Relaxed structures: WPt5

Films of WPt5 with (010) faces were cut to different thicknesses. Each has the bulk's composition, and bare surfaces. The in-plane lattice was held at the bulk's, and all atoms relaxed.

The (010) surface of WPt5 (Cmmm), 5.9 Å film, relaxed in r2SCAN:
6
Lattice="3.9817 0 0 0 3.9189 0 0 0 16.8368" pbc="T T F"
Pt 0 0 6.585
Pt 1.991 1.959 6.581
Pt 1.991 0 8.418
W 0 1.959 8.418
Pt 0 0 10.252
Pt 1.991 1.959 10.256

The (010) surface of WPt5 (Cmmm), 5.9 Å film, relaxed in PBEsol:
6
Lattice="3.9535 0 0 0 3.8966 0 0 0 16.8368" pbc="T T F"
Pt 0 0 6.586
Pt 1.977 1.948 6.584
Pt 1.977 0 8.418
W 0 1.948 8.418
Pt 0 0 10.251
Pt 1.977 1.948 10.253

The (010) surface of WPt5 (Cmmm), 11.7 Å film, relaxed in r2SCAN:
12
Lattice="3.9817 0 0 0 3.9189 0 0 0 22.7095" pbc="T T F"
Pt 0 0 6.577
Pt 1.991 1.959 6.582
Pt 1.991 0 8.421
W 0 1.959 8.396
Pt 0 0 10.265
Pt 1.991 1.959 10.332
Pt 1.991 0 12.377
Pt 0 1.959 12.444
W 0 0 14.314
Pt 1.991 1.959 14.289
Pt 1.991 0 16.127
Pt 0 1.959 16.132

The (010) surface of WPt5 (Cmmm), 11.7 Å film, relaxed in PBEsol:
12
Lattice="3.9535 0 0 0 3.8966 0 0 0 22.7095" pbc="T T F"
Pt 0 0 6.587
Pt 1.977 1.948 6.593
Pt 1.977 0 8.434
W 0 1.948 8.4
Pt 0 0 10.282
Pt 1.977 1.948 10.342
Pt 1.977 0 12.368
Pt 0 1.948 12.428
W 0 0 14.31
Pt 1.977 1.948 14.275
Pt 1.977 0 16.117
Pt 0 1.948 16.123

The (010) surface of WPt5 (Cmmm), 17.6 Å film, relaxed in r2SCAN:
18
Lattice="3.9817 0 0 0 3.9189 0 0 0 28.5822" pbc="T T F"
Pt 0 0 6.569
Pt 1.991 1.959 6.574
Pt 1.991 0 8.412
W 0 1.959 8.39
Pt 0 0 10.252
Pt 1.991 1.959 10.329
Pt 1.991 0 12.375
Pt 0 1.959 12.434
W 0 0 14.291
Pt 1.991 1.959 14.291
Pt 0 1.959 16.148
Pt 1.991 0 16.207
Pt 0 0 18.33
Pt 1.991 1.959 18.254
Pt 1.991 0 20.17
W 0 1.959 20.192
Pt 0 0 22.013
Pt 1.991 1.959 22.008

The (010) surface of WPt5 (Cmmm), 17.6 Å film, relaxed in PBEsol:
18
Lattice="3.9535 0 0 0 3.8966 0 0 0 28.5822" pbc="T T F"
Pt 0 0 6.589
Pt 1.977 1.948 6.595
Pt 1.977 0 8.437
W 0 1.948 8.404
Pt 0 0 10.279
Pt 1.977 1.948 10.348
Pt 1.977 0 12.376
Pt 0 1.948 12.43
W 0 0 14.291
Pt 1.977 1.948 14.291
Pt 1.977 0 16.206
Pt 0 1.948 16.152
Pt 1.977 1.948 18.234
Pt 0 0 18.303
Pt 1.977 0 20.145
W 0 1.948 20.178
Pt 0 0 21.994
Pt 1.977 1.948 21.987
